Relaxed structures: MgCo2B2

In MgCo2B2, every Co atom was replaced by Mn, Fe or Ni. Each began in the structure of MgCo2B2, and the atoms and the lattice relaxed within its symmetry.

MgCo2B2 (I4/mmm), relaxed in PBEsol (our DFT code):
{"group": "I4/mmm", "cell": {"a": 3.429, "c": 8.127}, "sites": [["B", "4e", 0, 0, 0.3821], ["Co", "4d", 0, 0.5, 0.25], ["Mg", "2a", 0, 0, 0]]}

MgCo2B2 (I4/mmm), relaxed in LDA (VASP):
{"group": "I4/mmm", "cell": {"a": 3.401, "c": 8.048}, "sites": [["B", "4e", 0, 0, 0.3825], ["Co", "4d", 0, 0.5, 0.25], ["Mg", "2a", 0, 0, 0]]}

MgCo2B2 (I4/mmm), relaxed in TM (VASP):
{"group": "I4/mmm", "cell": {"a": 3.422, "c": 8.133}, "sites": [["B", "4e", 0, 0, 0.3846], ["Co", "4d", 0, 0.5, 0.25], ["Mg", "2a", 0, 0, 0]]}

MgCo2B2 (I4/mmm), relaxed in HSE12s (our DFT code):
{"group": "I4/mmm", "cell": {"a": 3.495, "c": 7.758}, "sites": [["B", "4e", 0, 0, 0.3685], ["Co", "4d", 0, 0.5, 0.25], ["Mg", "2a", 0, 0, 0]]}

MgCo2B2 (I4/mmm), relaxed in HSE06 (our DFT code):
{"group": "I4/mmm", "cell": {"a": 3.465, "c": 7.938}, "sites": [["B", "4e", 0, 0, 0.3748], ["Co", "4d", 0, 0.5, 0.25], ["Mg", "2a", 0, 0, 0]]}

MgMn2B2 (I4/mmm), spin-polarized, relaxed in LDA (VASP):
{"group": "I4/mmm", "cell": {"a": 3.266, "c": 8.977}, "sites": [["B", "4e", 0, 0, 0.4011], ["Mg", "2a", 0, 0, 0], ["Mn", "4d", 0, 0.5, 0.25]]}

MgMn2B2 (I4/mmm), spin-polarized, relaxed in TM (VASP):
{"group": "I4/mmm", "cell": {"a": 3.302, "c": 9.029}, "sites": [["B", "4e", 0, 0, 0.4019], ["Mg", "2a", 0, 0, 0], ["Mn", "4d", 0, 0.5, 0.25]]}

MgMn2B2 (I4/mmm), spin-polarized, relaxed in r2SCAN (our DFT code) (doubtful):
{"group": "I4/mmm", "cell": {"a": 3.526, "c": 8.621}, "sites": [["B", "4e", 0, 0, 0.3925], ["Mg", "2a", 0, 0, 0], ["Mn", "4d", 0, 0.5, 0.25]]}

MgMn2B2 (I4/mmm), spin-polarized, relaxed in HSE06 (our DFT code) (doubtful):
{"group": "I4/mmm", "cell": {"a": 3.685, "c": 9.153}, "sites": [["B", "4e", 0, 0, 0.4096], ["Mg", "2a", 0, 0, 0], ["Mn", "4d", 0, 0.5, 0.25]]}

MgFe2B2 (I4/mmm), spin-polarized, not the ground state, relaxed in PBEsol (our DFT code):
{"group": "I4/mmm", "cell": {"a": 3.361, "c": 8.633}, "sites": [["B", "4e", 0, 0, 0.3937], ["Fe", "4d", 0, 0.5, 0.25], ["Mg", "2a", 0, 0, 0]]}

MgFe2B2 (I4/mmm), spin-polarized, not the ground state, relaxed in LDA (VASP):
{"group": "I4/mmm", "cell": {"a": 3.338, "c": 8.528}, "sites": [["B", "4e", 0, 0, 0.3928], ["Fe", "4d", 0, 0.5, 0.25], ["Mg", "2a", 0, 0, 0]]}

MgFe2B2 (I4/mmm), spin-polarized, not the ground state, relaxed in TM (VASP):
{"group": "I4/mmm", "cell": {"a": 3.348, "c": 8.712}, "sites": [["B", "4e", 0, 0, 0.3971], ["Fe", "4d", 0, 0.5, 0.25], ["Mg", "2a", 0, 0, 0]]}

MgFe2B2 (I4/mmm), spin-polarized, not the ground state, relaxed in r2SCAN (our DFT code) (doubtful):
{"group": "I4/mmm", "cell": {"a": 3.36, "c": 8.826}, "sites": [["B", "4e", 0, 0, 0.3973], ["Fe", "4d", 0, 0.5, 0.25], ["Mg", "2a", 0, 0, 0]]}

MgFe2B2 (I4/mmm), spin-polarized, not the ground state, relaxed in HSE06 (our DFT code) (doubtful):
{"group": "I4/mmm", "cell": {"a": 3.432, "c": 8.991}, "sites": [["B", "4e", 0, 0, 0.4024], ["Fe", "4d", 0, 0.5, 0.25], ["Mg", "2a", 0, 0, 0]]}

MgNi2B2 (I4/mmm), relaxed in PBEsol (our DFT code):
{"group": "I4/mmm", "cell": {"a": 3.42, "c": 8.313}, "sites": [["B", "4e", 0, 0, 0.3933], ["Mg", "2a", 0, 0, 0], ["Ni", "4d", 0, 0.5, 0.25]]}

MgNi2B2 (I4/mmm), relaxed in LDA (VASP):
{"group": "I4/mmm", "cell": {"a": 3.391, "c": 8.234}, "sites": [["B", "4e", 0, 0, 0.3933], ["Mg", "2a", 0, 0, 0], ["Ni", "4d", 0, 0.5, 0.25]]}

MgNi2B2 (I4/mmm), relaxed in TM (VASP):
{"group": "I4/mmm", "cell": {"a": 3.408, "c": 8.339}, "sites": [["B", "4e", 0, 0, 0.3947], ["Mg", "2a", 0, 0, 0], ["Ni", "4d", 0, 0.5, 0.25]]}

MgNi2B2 (I4/mmm), relaxed in HSE12s (our DFT code):
{"group": "I4/mmm", "cell": {"a": 3.44, "c": 8.181}, "sites": [["B", "4e", 0, 0, 0.3927], ["Mg", "2a", 0, 0, 0], ["Ni", "4d", 0, 0.5, 0.25]]}

MgNi2B2 (I4/mmm), relaxed in HSE06 (our DFT code):
{"group": "I4/mmm", "cell": {"a": 3.44, "c": 8.244}, "sites": [["B", "4e", 0, 0, 0.393], ["Mg", "2a", 0, 0, 0], ["Ni", "4d", 0, 0.5, 0.25]]}
